Trigonal BaGeN2 from first principles

This crystal was built from PbGeN2 (P3m1; itself made from AlN by substitution) by replacing Pb by Ba.

How was it computed?
The geometry is from PBE+D3(BJ) (VASP, 520 eV cutoff) under symmetry constraints.

Computing times, on virtual CPUs of a shared server
Method | k-points | One run
PBE+D3(BJ) (VASP) | 14×14×5 | 1.7 min on 1 CPU
revTPSS (VASP) | 14×14×5 | 5.5 min on 1 CPU
One run is the wall time to compute the 4-atom cell from scratch, at fixed geometry with those k-points, plus any analysis of its bands, orbitals and charges, which differs between methods.

A machine-learned potential finds that this structure, once disturbed, distorts and gains at least 271 meV per atom. The density of states is a broadened average over interpolated bands, and can be 20% or more from the value at the Fermi level itself.

Where are the atoms?
The crystal is trigonal (P3m1). Its primitive cell in extended XYZ format, in Å:
4
Lattice="3.5116 0 0 -1.7558 3.0412 0 0 0 6.6723" pbc="T T T"
N 0 0 6.21
N 1.756 1.014 1.975
Ge 1.756 1.014 0.204
Ba 0 0 3.354

What does the calculation predict?
Method | Formation energy (eV/atom) | Volume per atom (Å³) | Density of states at E_F (states/eV per atom)
PBE+D3(BJ) | 0.021 | 17.81 | 0.14

It has no band gap in PBE+D3(BJ), and the states at the Fermi level are mainly N p.

What is known of its stability?
In PBE+D3(BJ) it is unstable against its elements.